Relaxed structures: YSc2In3N6

In YSc2In3N6, one N atom in 12 (site 3 of 6) was replaced by C, P or As. All runs used one cell of 24 atoms, in which the atoms and the lattice relaxed.

C substituting for N (site 3 of 6) in YSc2In3N6 (Pmm2), 1 in 12, spin-polarized, relaxed in r2SCAN:
24
Lattice="3.297 4.7226 0 3.297 -4.7226 0 -3.297 0 -9.7828" pbc="T T T"
N 0 -2.361 -9.75
Sc 0 0.007 -9.723
Sc 3.297 -0.007 -9.723
In 1.651 -2.361 -8.165
In 1.646 2.361 -8.165
N -1.649 0 -8.126
N 1.649 0 -8.126
C 0 2.361 -6.552
N 0 -2.361 -6.54
Sc 0 -0.02 -6.521
Sc 3.297 0.02 -6.521
In 1.651 -2.361 -4.941
N -1.649 0 -4.916
N 1.649 0 -4.916
In 1.646 2.361 -4.941
N 3.297 2.361 -3.357
N 3.297 -2.361 -3.324
In 0 0.003 -3.282
In 3.297 -0.003 -3.282
Y 1.648 -2.361 -1.644
Y 1.649 2.361 -1.644
N 1.649 0 -1.505
N 4.946 0 -1.505
N 3.297 2.361 -0.01

C substituting for N (site 3 of 6) in YSc2In3N6 (Pmm2), 1 in 12, spin-polarized, relaxed in PBEsol:
24
Lattice="3.2813 4.7075 0 3.2813 -4.7075 0 -3.2813 0 -9.7224" pbc="T T T"
N 0 -2.354 -9.703
Sc 0 0.006 -9.661
Sc 3.281 -0.006 -9.661
In 1.646 -2.354 -8.121
N -1.641 0 -8.071
N 1.641 0 -8.071
In 1.635 2.354 -8.121
N 0 -2.354 -6.506
Sc 0 -0.015 -6.482
Sc 3.281 0.015 -6.482
C 0 2.354 -6.514
In 1.646 -2.354 -4.915
N -1.641 0 -4.889
N 1.641 0 -4.889
In 1.635 2.354 -4.915
N 3.281 -2.354 -3.297
In 0 0.002 -3.255
In 3.281 -0.002 -3.255
N 3.281 2.354 -3.335
Y 1.641 -2.354 -1.635
Y 1.64 2.354 -1.635
N 1.641 0 -1.476
N 4.922 0 -1.476
N 3.281 2.354 -0.024

P substituting for N (site 3 of 6) in YSc2In3N6 (Pmm2), 1 in 12, relaxed in r2SCAN:
24
Lattice="3.3436 4.7802 0 3.3436 -4.7802 0 -3.3436 0 -9.9463" pbc="T T T"
Sc 0 0.054 -9.902
Sc 0 4.727 -9.902
In 1.611 -2.39 -8.435
In 1.733 2.39 -8.435
N -1.672 0 -8.305
N 1.672 0 -8.305
P 0 2.39 -6.662
N 0 -2.39 -6.642
Sc 0 -0.211 -6.644
Sc 3.344 0.211 -6.644
N 1.672 0 -4.952
N 5.015 0 -4.952
In 1.615 -2.39 -4.887
In 1.728 2.39 -4.887
N 3.344 2.39 -3.363
N 3.344 -2.39 -3.316
In 0 0.041 -3.328
In 3.344 -0.041 -3.328
Y 1.676 -2.39 -1.671
Y 1.668 2.39 -1.671
N 1.672 0 -1.529
N 5.015 0 -1.529
N 3.344 2.39 -0.059
N 3.344 -2.39 -0.008

P substituting for N (site 3 of 6) in YSc2In3N6 (Pmm2), 1 in 12, relaxed in PBEsol:
24
Lattice="3.3306 4.7597 0 3.3306 -4.7597 0 -3.3306 0 -9.8879" pbc="T T T"
Sc 0 0.054 -9.846
Sc 0 4.706 -9.846
In 1.603 -2.38 -8.396
In 1.727 2.38 -8.396
N -1.665 0 -8.245
N 1.665 0 -8.245
N 0 -2.38 -6.605
Sc 0 -0.215 -6.61
Sc 3.331 0.215 -6.61
P 0 2.38 -6.63
In 1.608 -2.38 -4.86
N 1.665 0 -4.925
N 4.996 0 -4.925
In 1.722 2.38 -4.86
N 3.331 -2.38 -3.293
In 0 0.04 -3.302
In 3.331 -0.04 -3.302
N 3.331 2.38 -3.336
Y 1.67 -2.38 -1.664
Y 1.661 2.38 -1.664
N 1.665 0 -1.496
N 4.996 0 -1.496
N 3.331 2.38 -0.075
N 3.331 -2.38 -0.026

As substituting for N (site 3 of 6) in YSc2In3N6 (Pmm2), 1 in 12, relaxed in r2SCAN:
24
Lattice="3.3784 4.7576 0.007 3.3784 -4.7576 0.007 -3.3992 0 -10.0821" pbc="T T T"
Sc 0 0.056 -10.058
Sc 0 4.701 -10.058
In 1.706 2.379 -8.666
In 1.568 -2.379 -8.52
N -1.702 -0.007 -8.471
N 1.676 0.007 -8.464
Sc -0.389 -0.256 -6.76
Sc 2.99 0.256 -6.753
N 0.004 -2.379 -6.715
As 0.057 2.379 -6.745
In 1.6 -2.379 -4.962
N -1.614 -0.018 -4.942
N 1.765 0.018 -4.935
In 1.753 2.379 -4.848
In 0.052 0.047 -3.365
In 3.431 -0.047 -3.358
N 3.41 2.379 -3.378
N 3.403 -2.379 -3.329
Y 1.718 -2.379 -1.723
Y 1.708 2.379 -1.667
N 1.701 -0.002 -1.535
N 5.079 0.002 -1.528
N 3.388 2.379 -0.079
N 3.397 -2.379 -0.019

As substituting for N (site 3 of 6) in YSc2In3N6 (Pmm2), 1 in 12, relaxed in PBEsol:
24
Lattice="3.3659 4.7314 0.0114 3.3659 -4.7314 0.0114 -3.3999 0 -10.0434" pbc="T T T"
Sc -0.017 0.054 -10.023
Sc -0.017 4.677 -10.023
In 1.684 2.366 -8.654
In 1.55 -2.366 -8.487
N -1.733 -0.001 -8.428
N 1.633 0.001 -8.417
N 0.012 -2.366 -6.68
Sc -0.413 -0.263 -6.746
Sc 2.953 0.262 -6.734
As 0.07 2.366 -6.722
In 1.592 -2.366 -4.942
N -1.596 -0.015 -4.913
N 1.77 0.015 -4.901
In 1.753 2.366 -4.82
N 3.389 -2.366 -3.307
In 0.061 0.046 -3.345
In 3.427 -0.046 -3.334
N 3.396 2.366 -3.347
Y 1.708 -2.366 -1.72
Y 1.698 2.366 -1.659
N 1.685 -0.003 -1.498
N 5.051 0.003 -1.487
N 3.37 2.366 -0.092
N 3.38 -2.366 -0.034
